Orthorhombic Ni2PI from first principles

Ni2PI was derived from Cr2PI (P-6m2; itself made from CrTe by substitution) by replacing Cr by Ni.

VASP relaxed the cell in PBE, with PBE PAW potentials (P, Ni, I), a 500 eV cutoff, Gaussian smearing of 0.1 eV. A copy was also relaxed with the machine-learned potential SevenNet-l3i5.

Computing times, on virtual CPUs of a shared server
Method | k-points | One run
PBE (VASP) | 11×7×6 | 2 min on 2 CPUs
SCAN (VASP) | 11×7×6 | 4.4 min on 6 CPUs
SevenNet-l3i5 | n/a | under 1 s on 1 CPU
One run is the wall time to compute the 8-atom cell from scratch, at fixed geometry with those k-points, plus any analysis of its bands, orbitals and charges, which differs between methods.

An atom moved by 1.0 Å as the cell relaxed, so its bonds may not be those that it was built with. The density of states is a broadened average over interpolated bands, and can be 20% or more from the value at the Fermi level itself. The properties listed below are for a state with no moment on Ni. The formation energy's elemental references include the I2 molecule and orthorhombic P.

Property | Method and value
Formation energy (eV/atom) | PBE gives −0.151, SevenNet-l3i5 gives −0.230
Volume per atom (Å³) | PBE gives 18.65, SevenNet-l3i5 gives 18.17
Bulk modulus (GPa) | SevenNet-l3i5 gives 73
Density of states at E_F (states/eV per atom) | PBE gives 0.60

It has no band gap in PBE. Local-orbital PBE in the program CP2K has no result, as its relaxation didn't settle in 14 steps.

At 0 K, SevenNet-l3i5 finds no imaginary vibration in a supercell of 64 atoms.

Orthorhombic, Pmn21 (No. 31), with a = 3.485 Å, b = 6.846 Å, c = 6.255 Å
P 2a (0, 0.094, 0.675)
Ni 2a (0, 0.069, 0.027), 2a (0, 0.721, 0.058)
I 2a (0, 0.385, 0.241)